Relaxed structures: Ga2Se2Te

A uniaxial stress strained Ga2Se2Te along [001]. Positive strain is tensile. The atoms and the rest of the lattice relaxed, so that the only stress is the imposed one.

Ga2Se2Te (I41md), relaxed in HSEsol (VASP):
{"group": "I4_1md", "cell": {"a": 7.244, "c": 10.699}, "sites": [["Ga", "8b", 0, 0.2253, 0.7502], ["Se", "8b", 0, 0.2505, 0.9743], ["Te", "4a", 0, 0, 0.3514]]}

Ga2Se2Te (I41md), -1% uniaxial strain along [001], relaxed in r2SCAN (our DFT code):
{"group": "I4_1md", "cell": {"a": 7.354, "c": 10.715}, "sites": [["Ga", "8b", 0, 0.2248, 0.7497], ["Se", "8b", 0, 0.2526, 0.9747], ["Te", "4a", 0, 0, 0.3517]]}

Ga2Se2Te (I41md), -1% uniaxial strain along [001], relaxed in PBEsol (our DFT code):
{"group": "I4_1md", "cell": {"a": 7.272, "c": 10.592}, "sites": [["Ga", "8b", 0, 0.2251, 0.7495], ["Se", "8b", 0, 0.2484, 0.977], ["Te", "4a", 0, 0, 0.3474]]}

Ga2Se2Te (I41md), -1% uniaxial strain along [001], relaxed in HSEsol (VASP):
{"group": "I4_1md", "cell": {"a": 7.257, "c": 10.595}, "sites": [["Ga", "8b", 0, 0.2251, 0.7498], ["Se", "8b", 0, 0.251, 0.9755], ["Te", "4a", 0, 0, 0.3497]]}

Ga2Se2Te (I41md), -1% uniaxial strain along [001], relaxed in HSE06 (VASP):
{"group": "I4_1md", "cell": {"a": 7.362, "c": 10.777}, "sites": [["Ga", "8b", 0, 0.2251, 0.7499], ["Se", "8b", 0, 0.2536, 0.9738], ["Te", "4a", 0, 0, 0.3531]]}

Ga2Se2Te (I41md), -2% uniaxial strain along [001], relaxed in r2SCAN (our DFT code):
{"group": "I4_1md", "cell": {"a": 7.367, "c": 10.607}, "sites": [["Ga", "8b", 0, 0.2247, 0.7493], ["Se", "8b", 0, 0.2532, 0.976], ["Te", "4a", 0, 0, 0.3499]]}

Ga2Se2Te (I41md), -2% uniaxial strain along [001], relaxed in PBEsol (our DFT code):
{"group": "I4_1md", "cell": {"a": 7.285, "c": 10.485}, "sites": [["Ga", "8b", 0, 0.2249, 0.7491], ["Se", "8b", 0, 0.2489, 0.9784], ["Te", "4a", 0, 0, 0.3456]]}

Ga2Se2Te (I41md), -2% uniaxial strain along [001], relaxed in HSEsol (VASP):
{"group": "I4_1md", "cell": {"a": 7.271, "c": 10.488}, "sites": [["Ga", "8b", 0, 0.225, 0.7493], ["Se", "8b", 0, 0.2515, 0.9769], ["Te", "4a", 0, 0, 0.348]]}

Ga2Se2Te (I41md), -2% uniaxial strain along [001], relaxed in HSE06 (VASP):
{"group": "I4_1md", "cell": {"a": 7.375, "c": 10.668}, "sites": [["Ga", "8b", 0, 0.225, 0.7494], ["Se", "8b", 0, 0.2541, 0.9751], ["Te", "4a", 0, 0, 0.3513]]}

Ga2Se2Te (I41md), -3% uniaxial strain along [001], relaxed in r2SCAN (our DFT code):
{"group": "I4_1md", "cell": {"a": 7.381, "c": 10.499}, "sites": [["Ga", "8b", 0, 0.2245, 0.7488], ["Se", "8b", 0, 0.2538, 0.9773], ["Te", "4a", 0, 0, 0.3482]]}

Ga2Se2Te (I41md), -3% uniaxial strain along [001], relaxed in PBEsol (our DFT code):
{"group": "I4_1md", "cell": {"a": 7.298, "c": 10.378}, "sites": [["Ga", "8b", 0, 0.2247, 0.7486], ["Se", "8b", 0, 0.2495, 0.9798], ["Te", "4a", 0, 0, 0.3438]]}

Ga2Se2Te (I41md), -3% uniaxial strain along [001], relaxed in HSEsol (VASP):
{"group": "I4_1md", "cell": {"a": 7.283, "c": 10.381}, "sites": [["Ga", "8b", 0, 0.2248, 0.7489], ["Se", "8b", 0, 0.2521, 0.9782], ["Te", "4a", 0, 0, 0.3462]]}

Ga2Se2Te (I41md), -3% uniaxial strain along [001], relaxed in HSE06 (VASP):
{"group": "I4_1md", "cell": {"a": 7.389, "c": 10.559}, "sites": [["Ga", "8b", 0, 0.2248, 0.749], ["Se", "8b", 0, 0.2547, 0.9764], ["Te", "4a", 0, 0, 0.3496]]}

Ga2Se2Te (I41md), -3% uniaxial strain along [001], other dimensions held, relaxed in r2SCAN (our DFT code):
{"group": "I4_1md", "cell": {"a": 7.342, "c": 10.499}, "sites": [["Ga", "8b", 0, 0.2247, 0.749], ["Se", "8b", 0, 0.2523, 0.9774], ["Te", "4a", 0, 0, 0.3476]]}

Ga2Se2Te (I41md), -3% uniaxial strain along [001], other dimensions held, relaxed in PBEsol (our DFT code):
{"group": "I4_1md", "cell": {"a": 7.261, "c": 10.378}, "sites": [["Ga", "8b", 0, 0.225, 0.7488], ["Se", "8b", 0, 0.2481, 0.9799], ["Te", "4a", 0, 0, 0.3431]]}

Ga2Se2Te (I41md), -3% uniaxial strain along [001], other dimensions held, relaxed in HSEsol (VASP):
{"group": "I4_1md", "cell": {"a": 7.245, "c": 10.381}, "sites": [["Ga", "8b", 0, 0.225, 0.7491], ["Se", "8b", 0, 0.2507, 0.9784], ["Te", "4a", 0, 0, 0.3455]]}

Ga2Se2Te (I41md), -3% uniaxial strain along [001], other dimensions held, relaxed in HSE06 (VASP):
{"group": "I4_1md", "cell": {"a": 7.35, "c": 10.559}, "sites": [["Ga", "8b", 0, 0.225, 0.7492], ["Se", "8b", 0, 0.2532, 0.9766], ["Te", "4a", 0, 0, 0.3489]]}
